Tetragonal CoPt4Ge3 from first principles

CoPt4Ge3 was built from CoPt4Cu3 (I4/mmm) by replacing Cu by Ge.

We optimised the atoms and lattice with plane-wave PBEsol, keeping the symmetry. We then ran the hybrid HSE06 on the result. For comparison we relaxed it with the machine-learned potential PET-OMat-S.

Computing times, on virtual CPUs of a shared AMD EPYC server
Method | k-points | One run
PBEsol | 9×9×3 | 1.8 min on 1 CPU
r2SCAN | 9×9×3 | 81 s on 2 CPUs
HSE06 | 9×9×3 | 2 min on 16 CPUs
PET-OMat-S | n/a | under 1 s on 1 CPU
PBEsol+DMFT (w2dynamics) | 8×8×8 | not given
One run is the wall time to compute the 16-atom cell from scratch, at fixed geometry with those k-points, plus any analysis of its bands, orbitals and charges, which differs between methods. DMFT's k-points and times are for primitive cells, which can have fewer atoms, and one run covers its bands and all the iterations of its loop.

The cell's proportions changed by 56% as it relaxed. A machine-learned potential finds that this structure, once disturbed, distorts and gains at least 123 meV per atom. HSE06 tends to make a metal's bands too wide and its moments too large, so a GGA is often nearer to measurement. The density of states is a broadened average over interpolated bands, and can be 20% or more from the value at the Fermi level itself. Bulk CoPt4Ge3 was computed with one antiparallel order, which can lower its symmetry. At its relaxed geometry under PBEsol, the parallel order ends about 20 meV per magnetic atom higher, and no other order was tried.

The crystal is tetragonal (I4/mmm). Its 16-atom cell in POSCAR format:
CoPt4Ge3
1.0
0 -4.6415 0
-4.6415 0 0
0 0 -11.0177
Co Ge Pt
2 6 8
Direct
0 0 0
0.5 0.5 0.5
0.5 0.5 0
0.5 0.5 0.2709
0 0 0.2291
0 0 0.5
0 0 0.7709
0.5 0.5 0.7291
0 0.5 0.3794
0.5 0 0.1206
0.5 0 0.3794
0 0.5 0.1206
0.5 0 0.8794
0 0.5 0.6206
0 0.5 0.8794
0.5 0 0.6206

At 0 K, PBEsol finds it unstable, with imaginary vibration at the zone centre (down to 78i cm⁻¹).

Formation energy (eV/atom): PBEsol gives −0.156, PET-OMat-S gives −0.144
Volume per atom (Å³): PBEsol gives 14.83, PET-OMat-S gives 15.48
Density of states within 0.4 eV of E_F (states/eV per atom): PBEsol gives 0.66, HSE06 gives 0.31

It has no band gap in PBEsol, and the states at the Fermi level are mainly Co d and Pt d. It has none in HSE06 either. Dynamical mean-field theory (PBEsol+DMFT in w2dynamics; U = 7.3 eV and J = 0.88 eV on Co d) describes the paramagnet at 600 K. Such results depend on U and J. The paramagnet is a metal whose quasiparticles are damped, so its mass enhancement is rough. It has a mass enhancement of 4.0 and unscreened d moments of up to 1.4 μB.